Computed properties of Ni3PdTl8 (Pm-3m)

Ni3PdTl8 was built from PdAl2 (Fm-3m) by replacing Al by In, then replacing 75% of the Pd by Ni in an ordered pattern, then replacing In by Tl.

How was it computed?
Our DFT code relaxed the cell in r2SCAN, with our DFT code's soft PAW datasets, plane waves to 500 eV, Gaussian smearing of 0.1 eV. A copy was also relaxed with the hybrid HSE06 (our DFT code) and PBEsol (our DFT code).

Computing times, on virtual CPUs of a shared AMD EPYC server
Method | k-points | One run
r2SCAN (our DFT code) | 5×5×5 | 47 s on 1 CPU
r2SCAN (VASP) | 5×5×5 | not given
PBEsol (our DFT code) | 5×5×5 | 23 s on 1 CPU
MS-PBEl (VASP) | 5×5×5 | not given
SCAN (VASP) | 5×5×5 | not given
HSE06 (our DFT code) | 5×5×5 | 90 s on 8 CPUs
One run is the wall time to compute the 12-atom cell from scratch, at fixed geometry with those k-points, plus any analysis of its bands, orbitals and charges, which differs between methods.

The properties listed below are for a state with no moment on Ni. HSE06 tends to make a metal's bands too wide and its moments too large, so a GGA is often nearer to measurement. The density of states is a broadened average over interpolated bands, and can be 20% or more from the value at the Fermi level itself.

Where are the atoms?
The crystal is cubic (Pm-3m). Its primitive cell in POSCAR format:
Ni3PdTl8
1.0
0 0 -6.4577
0 -6.4577 0
-6.4577 0 0
Tl Ni Pd
8 3 1
Direct
0.7544 0.7544 0.7456
0.7544 0.2456 0.2544
0.2456 0.7544 0.2544
0.2456 0.2456 0.7456
0.2456 0.2456 0.2544
0.2456 0.7544 0.7456
0.7544 0.2456 0.7456
0.7544 0.7544 0.2544
0 0 0
0 0.5 0.5
0.5 0 0.5
0.5 0.5 0

What does the calculation predict?
Formation energy (eV/atom): r2SCAN gives 0.139, HSE06 gives 0.087, PBEsol gives 0.122
Volume per atom (Å³): r2SCAN gives 22.44, HSE06 gives 22.42, PBEsol gives 21.81
Bulk modulus (GPa): HSE06 gives 60, PBEsol gives 69
Density of states within 0.4 eV of E_F (states/eV per atom): r2SCAN gives 0.51, HSE06 gives 0.37, PBEsol gives 0.53

It has no band gap in r2SCAN, and the states at the Fermi level are mainly Tl p and Ni d. It has none in HSE06 either.

What is known of its stability?
At 0 K, r2SCAN finds no imaginary vibration at the zone centre, though the machine-learned potential MACE-MPA-0 finds a vibration that is very soft or unstable. In r2SCAN it is unstable against its elements.